Relaxed structures: Mn3O4

One point defect at a time was put into Mn3O4: Mn vacancy (site 2 of 2); H interstitial. The perfect cell has 28 atoms. Its lattice was held, and the atoms relaxed.

A neutral Mn vacancy (site 2 of 2) in Mn3O4 (I41/amd), 28-atom cell, spin-polarized, relaxed in PBEsol (Quantum ESPRESSO):
{"group": "P2/m", "cell": {"a": 5.661, "b": 5.661, "c": 9.41, "beta": 90.0}, "sites": [["Mn", "1b", 0, 0.5, 0], ["Mn", "1c", 0, 0, 0.5], ["Mn", "1e", 0.5, 0.5, 0], ["Mn", "2m", 0.2607, 0, 0.1117], ["Mn", "2n", 0.2468, 0.5, 0.4038], ["Mn", "4o", 0.2454, 0.2486, 0.7431], ["O", "2m", 0.0156, 0, 0.7579], ["O", "2m", 0.4653, 0, 0.7617], ["O", "2n", 0.0131, 0.5, 0.7532], ["O", "2n", 0.4742, 0.5, 0.7396], ["O", "4o", 0.2205, 0.242, 0.5464], ["O", "4o", 0.2527, 0.2717, 0.9679]]}

A neutral H interstitial in Mn3O4 (I41/amd), 28-atom cell, spin-polarized, relaxed in PBEsol (Quantum ESPRESSO):
29
Lattice="-5.6615 0 0 0 -5.6615 0 0 0 9.4098" pbc="T T T"
Mn -0.001 -0.234 0.202
O -4.133 -2.796 1.121
O -1.531 -2.802 1.091
Mn -2.835 -4.22 1.2
Mn -2.831 -1.407 1.193
O -1.556 -5.658 1.317
O -4.117 0 1.332
Mn -0.012 -2.793 2.349
Mn -4.254 -5.661 3.511
O -2.852 -4.356 3.481
O -2.854 -1.289 3.525
Mn -1.447 -0.001 3.532
O -0.015 -4.349 3.56
O -0.015 -1.274 3.617
Mn -2.873 -2.836 4.731
Mn -0.044 -4.118 5.641
O -1.319 -5.551 5.796
O -4.436 -5.529 5.937
Mn -0.034 -1.311 5.919
O -4.415 -2.751 5.953
O -1.327 -2.745 5.959
Mn -2.815 -5.615 7.063
H -5.313 -4.847 7.598
Mn -1.447 -2.804 8.206
O -5.641 -1.538 8.172
O -5.583 -4.229 8.347
O -2.853 -4.109 8.303
Mn -4.197 -2.773 8.251
O -2.854 -1.447 8.305
